Relaxed structures: Pb7F12Cl2

One point defect at a time was put into Pb7F12Cl2: F vacancy (7-fold site); F vacancy (1-fold site); Pb vacancy (next to 7 F). The perfect cell has 42 atoms. Its lattice was held, and the atoms relaxed.

Pb7F12Cl2 (P-6), relaxed in HSE06:
{"group": "P-6", "cell": {"a": 10.367, "c": 4.013}, "sites": [["Cl", "1a", 0, 0, 0], ["Cl", "1f", "2/3", "1/3", 0.5], ["F", "3j", 0.163, 0.7751, 0], ["F", "3j", 0.3779, 0.0955, 0], ["F", "3k", 0.133, 0.532, 0.5], ["F", "3k", 0.2993, 0.2417, 0.5], ["Pb", "1c", "1/3", "2/3", 0], ["Pb", "3j", 0.437, 0.3493, 0], ["Pb", "3k", 0.0533, 0.2716, 0.5]]}

Pb7F12Cl2 (P-6), relaxed in PBEsol:
{"group": "P-6", "cell": {"a": 10.201, "c": 3.937}, "sites": [["Cl", "1d", "1/3", "2/3", 0.5], ["Cl", "1e", "2/3", "1/3", 0], ["F", "3j", 0.0506, 0.4314, 0], ["F", "3j", 0.278, 0.1649, 0], ["F", "3k", 0.0783, 0.2087, 0.5], ["F", "3k", 0.4269, 0.389, 0.5], ["Pb", "1a", 0, 0, 0], ["Pb", "3j", 0.1097, 0.6944, 0], ["Pb", "3k", 0.4007, 0.1146, 0.5]]}

Pb7F12Cl2 (P-6), relaxed in r2SCAN:
{"group": "P-6", "cell": {"a": 10.253, "c": 3.973}, "sites": [["Cl", "1d", "1/3", "2/3", 0.5], ["Cl", "1e", "2/3", "1/3", 0], ["F", "3j", 0.0484, 0.432, 0], ["F", "3j", 0.278, 0.1645, 0], ["F", "3k", 0.0771, 0.2073, 0.5], ["F", "3k", 0.4254, 0.3881, 0.5], ["Pb", "1a", 0, 0, 0], ["Pb", "3j", 0.1069, 0.6922, 0], ["Pb", "3k", 0.3988, 0.1131, 0.5]]}

Pb7F12Cl2 (P-6), relaxed in r2SCAN+rVV10:
{"group": "P-6", "cell": {"a": 10.178, "c": 3.94}, "sites": [["Cl", "1d", "1/3", "2/3", 0.5], ["Cl", "1e", "2/3", "1/3", 0], ["F", "3j", 0.05, 0.4332, 0], ["F", "3j", 0.2779, 0.1624, 0], ["F", "3k", 0.0815, 0.2098, 0.5], ["F", "3k", 0.4258, 0.3868, 0.5], ["Pb", "1a", 0, 0, 0], ["Pb", "3j", 0.1088, 0.6963, 0], ["Pb", "3k", 0.401, 0.1133, 0.5]]}

A neutral Pb vacancy (next to 7 F) in Pb7F12Cl2 (P-6), 42-atom cell, relaxed in HSE06:
41
Lattice="0 0 8.0267 10.3674 0 0 5.1837 8.9784 0" pbc="T T T"
Pb 2.749 2.861 0.014
F 13.325 7.99 0.014
Pb 0.143 0.014 0.132
F 7.929 3.371 0.055
F 3.36 5.132 0.065
F 1.39 0.626 2.007
F 8.984 1.226 2.007
Cl 5.122 2.925 2.007
Pb 9.413 3.527 2.007
F 12.145 3.831 2.007
F 7.536 5.311 2.007
Pb 12.921 6.582 2.007
F 4.84 7.274 2.007
F 11.509 8.672 2.007
Pb 0.143 0.014 3.882
F 3.36 5.132 3.948
Pb 6.597 0.885 4.05
Pb 2.749 2.861 3.999
F 7.929 3.371 3.959
Pb 6.313 5.203 4.041
F 13.325 7.99 4
F 10.676 2.475 4.051
Cl 10.02 6.413 4.363
F 7.248 7.449 4.515
F 4.212 0.407 4.551
F 1.999 0.583 6.02
F 8.692 1.299 6.02
Cl 5.184 3.107 6.02
Pb 9.437 3.476 6.02
F 12.266 3.827 6.02
F 7.571 5.193 6.02
Pb 13.003 6.417 6.02
F 4.875 6.749 6.02
Pb 8.742 7.982 6.02
F 11.502 8.611 6.02
F 4.212 0.407 7.489
F 7.248 7.449 7.525
Cl 10.02 6.413 7.678
Pb 6.597 0.885 7.99
F 10.676 2.475 7.989
Pb 6.313 5.203 7.999

A neutral Pb vacancy (next to 7 F) in Pb7F12Cl2 (P-6), 42-atom cell, relaxed in PBEsol:
41
Lattice="0 0 7.8749 10.2011 0 0 5.1005 8.8344 0" pbc="T T T"
Pb 2.705 2.721 0.017
F 7.751 3.302 0.044
Pb 0.132 0.006 0.104
F 3.372 5.031 0.07
F 1.401 0.712 1.969
F 8.756 1.192 1.969
Cl 5.065 2.867 1.969
Pb 9.256 3.535 1.969
F 11.93 3.817 1.969
F 7.423 5.278 1.969
Pb 12.662 6.418 1.969
F 4.813 7.117 1.969
F 11.299 8.53 1.969
Pb 0.132 0.006 3.834
Pb 2.705 2.721 3.92
F 7.751 3.302 3.893
F 3.372 5.031 3.868
Pb 6.548 0.931 3.956
F 10.466 2.448 3.965
Pb 6.134 5.173 3.962
F 13.121 7.837 3.95
Cl 9.95 6.181 4.217
F 4.132 0.431 4.352
F 7.189 7.367 4.381
F 1.972 0.671 5.906
F 8.514 1.215 5.906
Cl 5.088 3.044 5.906
Pb 9.279 3.475 5.906
F 12.045 3.764 5.906
F 7.473 5.185 5.906
Pb 12.756 6.269 5.906
F 4.855 6.657 5.906
Pb 8.709 7.858 5.906
F 11.136 8.407 5.906
F 7.189 7.367 7.431
F 4.132 0.431 7.46
Cl 9.95 6.181 7.596
F 10.466 2.448 7.847
Pb 6.548 0.931 7.856
Pb 6.134 5.173 7.85
F 13.121 7.837 7.862

A neutral Pb vacancy (next to 7 F) in Pb7F12Cl2 (P-6), 42-atom cell, relaxed in r2SCAN:
41
Lattice="0 0 7.9453 10.2531 0 0 5.1266 8.8795 0" pbc="T T T"
Pb 2.707 2.746 0.011
F 7.806 3.341 0.042
Pb 0.125 0.002 0.102
F 3.362 5.051 0.062
F 1.37 0.692 1.986
F 8.797 1.202 1.986
Cl 5.1 2.891 1.986
Pb 9.307 3.535 1.986
F 11.998 3.81 1.986
F 7.467 5.307 1.986
Pb 12.734 6.443 1.986
F 4.816 7.161 1.986
F 11.363 8.572 1.986
Pb 0.125 0.002 3.87
F 7.806 3.341 3.931
F 3.362 5.051 3.911
Pb 6.575 0.909 3.988
F 10.518 2.451 3.999
Pb 2.707 2.746 3.961
Pb 6.201 5.202 3.994
F 13.179 7.871 3.975
Cl 9.978 6.244 4.253
F 4.166 0.417 4.418
F 7.223 7.414 4.453
F 2.008 0.679 5.959
F 8.586 1.22 5.959
Cl 5.119 3.071 5.959
Pb 9.325 3.474 5.959
F 12.101 3.767 5.959
F 7.506 5.209 5.959
Pb 12.839 6.306 5.959
F 4.864 6.718 5.959
Pb 8.744 7.907 5.959
F 11.224 8.464 5.959
F 4.166 0.417 7.5
F 7.223 7.414 7.465
Cl 9.978 6.244 7.664
Pb 6.575 0.909 7.929
F 10.518 2.451 7.919
Pb 6.201 5.202 7.924
F 13.179 7.871 7.943

A neutral Pb vacancy (next to 7 F) in Pb7F12Cl2 (P-6), 42-atom cell, relaxed in r2SCAN+rVV10:
41
Lattice="0 0 7.8796 10.1782 0 0 5.0891 8.8146 0" pbc="T T T"
Pb 2.683 2.681 0.013
F 7.731 3.324 0.036
F 3.354 5.001 0.062
Pb 5.205 8.812 0.08
F 1.374 0.729 1.97
F 8.681 1.193 1.97
Cl 5.078 2.875 1.97
Pb 9.241 3.536 1.97
F 11.903 3.791 1.97
F 7.421 5.306 1.97
Pb 12.618 6.364 1.97
F 4.799 7.075 1.97
F 11.244 8.508 1.97
Pb 6.544 0.918 3.943
Pb 2.683 2.681 3.927
F 7.731 3.324 3.904
F 3.354 5.001 3.878
F 13.08 7.801 3.941
Pb 5.205 8.812 3.859
F 10.423 2.44 3.959
Pb 6.133 5.186 3.953
Cl 9.934 6.16 4.189
F 4.135 0.41 4.365
F 7.197 7.379 4.397
F 1.977 0.702 5.91
F 8.566 1.17 5.91
Cl 5.081 3.048 5.91
Pb 9.263 3.469 5.91
F 11.997 3.728 5.91
F 7.466 5.224 5.91
Pb 12.732 6.246 5.91
F 4.844 6.723 5.91
Pb 8.707 7.83 5.91
F 11.111 8.373 5.91
F 7.197 7.379 7.422
F 4.135 0.41 7.454
Cl 9.934 6.16 7.63
Pb 6.544 0.918 7.877
F 10.423 2.44 7.86
Pb 6.133 5.186 7.867
F 13.08 7.801 7.879
